Crystal record: Li2ZnSiTe4 (I-4)

This crystal was built from Na2ZnSnTe4 (I-4) by replacing Sn by Si, then replacing Na by Li.

We optimised the atoms and lattice with plane-wave PBEsol in GPAW, keeping the symmetry. For comparison we relaxed it with the hybrid HSE06 (VASP) and the machine-learned potential PET-OMat-S+D3(BJ).

Computing times, on virtual CPUs of a shared Intel Xeon server
Method | k-points | One run
PBEsol (GPAW) | 5×5×5 | 85 s on 2 CPUs
TASK (GPAW) | 5×5×5 | 3.1 min on 2 CPUs
r2SCAN (GPAW) | 5×5×5 | 3.2 min on 2 CPUs
HSE06 (VASP) | 3×3×3 | not given
SCAN0 (VASP) | 3×3×3 | not given
PET-OMat-S+D3(BJ) | n/a | under 1 s on 1 CPU
One run is the wall time to compute the 8-atom cell from scratch, at fixed geometry with those k-points, plus any analysis of its bands, orbitals and charges, which differs between methods. Semilocal runs correct the energies, forces and stresses of HSE06 (VASP) and SCAN0 (VASP) for a coarse k-mesh, and a single run's time leaves them out.

The cell's proportions changed by 33% as it relaxed. Spin-orbit coupling is left out of the properties listed below, though the crystal holds Te. The HSE06 k-mesh is coarse, which can put its gap about 0.1 eV off.

The crystal is tetragonal (I-4). Its primitive cell in JSON:
{"lattice_angstrom": [[-3.1685, 3.1685, 5.7058], [3.1685, -3.1685, 5.7058], [3.1685, 3.1685, -5.7058]], "species": ["Li", "Li", "Zn", "Si", "Te", "Te", "Te", "Te"], "fractional": [[0.0, 0.0, 0.0], [0.25, 0.75, 0.5], [0.5, 0.5, 0.0], [0.75, 0.25, 0.5], [0.3989, 0.8874, 0.036], [0.1126, 0.1486, 0.5116], [0.8514, 0.3629, 0.964], [0.6371, 0.6011, 0.4884]]}

Method | Band gap (eV) | Formation energy (eV/atom) | Volume per atom (Å³) | Bulk modulus (GPa)
PBEsol | 1.56 | −0.485 | 28.64 | 31
HSE06 | 2.47 | −0.647 | 29.30 | n/a
PET-OMat-S+D3(BJ) | n/a | −0.497 | 28.10 | 33

In PBEsol the gap is indirect; the valence edge is mainly Te p; the conduction edge is mainly Te p and Si s. SCAN0 typically makes a semiconductor's gap 0.7 eV too wide. The hybrid SCAN0 in the program VASP disagrees on the band gap, giving 3.30 eV.

At 0 K, PBEsol finds no imaginary vibration at the zone centre.